Tetragonal BaEuV2O6 from first principles

This crystal was derived from BaEuTi2O6 (P4/mmm; itself made from EuTiO3 by substitution) by replacing Ti by V.

Method
We optimised the atoms and lattice with plane-wave PBEsol in VASP, keeping the symmetry. For comparison we relaxed it with the machine-learned potential PET-OMat-S.

Computing times, on virtual CPUs of a shared server
Method | k-points | One run
PBEsol (VASP) | 6×6×9 | 3.2 min on 16 CPUs
PET-OMat-S | n/a | under 1 s on 1 CPU
One run is the wall time to compute the 10-atom cell from scratch, at fixed geometry with those k-points, plus any analysis of its bands, orbitals and charges, which differs between methods.

A machine-learned potential finds that this structure, once disturbed, distorts and gains at least 7 meV per atom. PBEsol often misses the gap of magnetic compounds like this one. PBEsol: Without U the 4f levels lie too near the Fermi level. The spins were started parallel, and another order may lie lower.

Structure
data_BaEuV2O6
_symmetry_space_group_name_H-M 'P4/mmm'
_symmetry_Int_Tables_number 123
_cell_length_a 5.464
_cell_length_b 5.464
_cell_length_c 3.84
_cell_angle_alpha 90
_cell_angle_beta 90
_cell_angle_gamma 90
loop_
_atom_site_label
_atom_site_fract_x
_atom_site_fract_y
_atom_site_fract_z
O1 0.2578 0.2578 0.5
O2 0 0.5 0
V1 0 0.5 0.5
Ba1 0 0 0
Eu1 0.5 0.5 0

Stability
At 0 K, PET-OMat-S finds it unstable, with imaginary vibration at the zone centre (down to 70i cm⁻¹).

Properties
Formation energy (eV/atom): PBEsol gives −2.864
Spin moment per atom (μB): PBEsol gives 0.70
Volume per atom (Å³): PBEsol gives 11.46, PET-OMat-S gives 12.44
Bulk modulus (GPa): PET-OMat-S gives 157

It has no band gap in PBEsol, and the states at the Fermi level are mainly Eu f and V d.